Relaxed structures: Y2FeNiGe4

In Y2FeNiGe4, every Fe atom was replaced by Cr, Ru or Os. Each began in the structure of Y2FeNiGe4, and the atoms and the lattice relaxed within its symmetry.

Y2FeNiGe4 (Amm2), relaxed in vdW-DF2 (VASP):
{"group": "Amm2", "cell": {"a": 4.328, "b": 4.271, "c": 16.975}, "sites": [["Fe", "2a", 0, 0, 0.2087], ["Ge", "2a", 0, 0, 0.3444], ["Ge", "2a", 0, 0, 0.6415], ["Ge", "2b", 0.5, 0, 0.1447], ["Ge", "2b", 0.5, 0, 0.4337], ["Ni", "2b", 0.5, 0, 0.5707], ["Y", "2a", 0, 0, 0.0019], ["Y", "2b", 0.5, 0, 0.7833]]}

Y2FeNiGe4 (Amm2), relaxed in HSE06 (our DFT code):
{"group": "Amm2", "cell": {"a": 4.12, "b": 4.139, "c": 16.485}, "sites": [["Fe", "2a", 0, 0, 0.7916], ["Ge", "2a", 0, 0, 0.3567], ["Ge", "2a", 0, 0, 0.6553], ["Ge", "2b", 0.5, 0, 0.5657], ["Ge", "2b", 0.5, 0, 0.8556], ["Ni", "2b", 0.5, 0, 0.4286], ["Y", "2a", 0, 0, 0.9997], ["Y", "2b", 0.5, 0, 0.2179]]}

Y2FeNiGe4 (Amm2), relaxed in HISS (our DFT code):
{"group": "Amm2", "cell": {"a": 3.973, "b": 4.192, "c": 16.81}, "sites": [["Fe", "2a", 0, 0, 0.7875], ["Ge", "2a", 0, 0, 0.3564], ["Ge", "2a", 0, 0, 0.6507], ["Ge", "2b", 0.5, 0, 0.5648], ["Ge", "2b", 0.5, 0, 0.8649], ["Ni", "2b", 0.5, 0, 0.4303], ["Y", "2a", 0, 0, 0.9993], ["Y", "2b", 0.5, 0, 0.2173]]}

Y2CrNiGe4 (Amm2), spin-polarized, not the ground state, relaxed in vdW-DF2 (VASP):
{"group": "Amm2", "cell": {"a": 4.527, "b": 4.269, "c": 17.062}, "sites": [["Cr", "2a", 0, 0, 0.211], ["Ge", "2a", 0, 0, 0.355], ["Ge", "2a", 0, 0, 0.6326], ["Ge", "2b", 0.5, 0, 0.1414], ["Ge", "2b", 0.5, 0, 0.4322], ["Ni", "2b", 0.5, 0, 0.569], ["Y", "2a", 0, 0, 0.0008], ["Y", "2b", 0.5, 0, 0.787]]}

Y2CrNiGe4 (Amm2), spin-polarized, not the ground state, relaxed in r2SCAN (our DFT code):
{"group": "Amm2", "cell": {"a": 4.203, "b": 4.144, "c": 17.222}, "sites": [["Cr", "2a", 0, 0, 0.7852], ["Ge", "2a", 0, 0, 0.3677], ["Ge", "2a", 0, 0, 0.6439], ["Ge", "2b", 0.5, 0, 0.5653], ["Ge", "2b", 0.5, 0, 0.8655], ["Ni", "2b", 0.5, 0, 0.4335], ["Y", "2a", 0, 0, 0.001], ["Y", "2b", 0.5, 0, 0.2089]]}

Y2CrNiGe4 (Amm2), spin-polarized, not the ground state, relaxed in HISS (our DFT code) (doubtful):
{"group": "Amm2", "cell": {"a": 4.03, "b": 4.091, "c": 18.053}, "sites": [["Cr", "2a", 0, 0, 0.7817], ["Ge", "2a", 0, 0, 0.3687], ["Ge", "2a", 0, 0, 0.6442], ["Ge", "2b", 0.5, 0, 0.564], ["Ge", "2b", 0.5, 0, 0.8705], ["Ni", "2b", 0.5, 0, 0.4385], ["Y", "2a", 0, 0, 0.0026], ["Y", "2b", 0.5, 0, 0.2009]]}

Y2RuNiGe4 (Amm2), relaxed in vdW-DF2 (VASP):
{"group": "Amm2", "cell": {"a": 4.498, "b": 4.208, "c": 17.245}, "sites": [["Ge", "2a", 0, 0, 0.3553], ["Ge", "2a", 0, 0, 0.632], ["Ge", "2b", 0.5, 0, 0.1417], ["Ge", "2b", 0.5, 0, 0.4322], ["Ni", "2b", 0.5, 0, 0.5678], ["Ru", "2a", 0, 0, 0.2136], ["Y", "2a", 0, 0, 0.0013], ["Y", "2b", 0.5, 0, 0.785]]}

Y2RuNiGe4 (Amm2), relaxed in r2SCAN (our DFT code):
{"group": "Amm2", "cell": {"a": 4.153, "b": 4.166, "c": 17.045}, "sites": [["Ge", "2a", 0, 0, 0.364], ["Ge", "2a", 0, 0, 0.6482], ["Ge", "2b", 0.5, 0, 0.5643], ["Ge", "2b", 0.5, 0, 0.8631], ["Ni", "2b", 0.5, 0, 0.4319], ["Ru", "2a", 0, 0, 0.7875], ["Y", "2a", 0, 0, 0.9976], ["Y", "2b", 0.5, 0, 0.2146]]}

Y2RuNiGe4 (Amm2), relaxed in HISS (our DFT code):
{"group": "Amm2", "cell": {"a": 4.128, "b": 4.144, "c": 16.927}, "sites": [["Ge", "2a", 0, 0, 0.364], ["Ge", "2a", 0, 0, 0.648], ["Ge", "2b", 0.5, 0, 0.5644], ["Ge", "2b", 0.5, 0, 0.8626], ["Ni", "2b", 0.5, 0, 0.4311], ["Ru", "2a", 0, 0, 0.7875], ["Y", "2a", 0, 0, 0.9973], ["Y", "2b", 0.5, 0, 0.2162]]}

Y2OsNiGe4 (Amm2), relaxed in vdW-DF2 (VASP):
{"group": "Amm2", "cell": {"a": 4.534, "b": 4.194, "c": 17.293}, "sites": [["Ge", "2a", 0, 0, 0.3564], ["Ge", "2a", 0, 0, 0.6308], ["Ge", "2b", 0.5, 0, 0.1418], ["Ge", "2b", 0.5, 0, 0.432], ["Ni", "2b", 0.5, 0, 0.5671], ["Os", "2a", 0, 0, 0.2147], ["Y", "2a", 0, 0, 0.0017], ["Y", "2b", 0.5, 0, 0.7845]]}

Y2OsNiGe4 (Amm2), relaxed in r2SCAN (our DFT code):
{"group": "Amm2", "cell": {"a": 4.22, "b": 4.165, "c": 16.926}, "sites": [["Ge", "2a", 0, 0, 0.3653], ["Ge", "2a", 0, 0, 0.6465], ["Ge", "2b", 0.5, 0, 0.5652], ["Ge", "2b", 0.5, 0, 0.8627], ["Ni", "2b", 0.5, 0, 0.4318], ["Os", "2a", 0, 0, 0.787], ["Y", "2a", 0, 0, 0.9977], ["Y", "2b", 0.5, 0, 0.2149]]}

Y2OsNiGe4 (Amm2), relaxed in HSE06 (our DFT code):
{"group": "Amm2", "cell": {"a": 4.244, "b": 4.113, "c": 16.934}, "sites": [["Ge", "2a", 0, 0, 0.3538], ["Ge", "2a", 0, 0, 0.6337], ["Ge", "2b", 0.5, 0, 0.1392], ["Ge", "2b", 0.5, 0, 0.4341], ["Ni", "2b", 0.5, 0, 0.5679], ["Os", "2a", 0, 0, 0.2133], ["Y", "2a", 0, 0, 0.0026], ["Y", "2b", 0.5, 0, 0.7843]]}

Y2OsNiGe4 (Amm2), relaxed in HISS (our DFT code):
{"group": "Amm2", "cell": {"a": 4.219, "b": 4.107, "c": 16.871}, "sites": [["Ge", "2a", 0, 0, 0.3535], ["Ge", "2a", 0, 0, 0.6339], ["Ge", "2b", 0.5, 0, 0.1391], ["Ge", "2b", 0.5, 0, 0.4341], ["Ni", "2b", 0.5, 0, 0.568], ["Os", "2a", 0, 0, 0.2132], ["Y", "2a", 0, 0, 0.0029], ["Y", "2b", 0.5, 0, 0.7842]]}
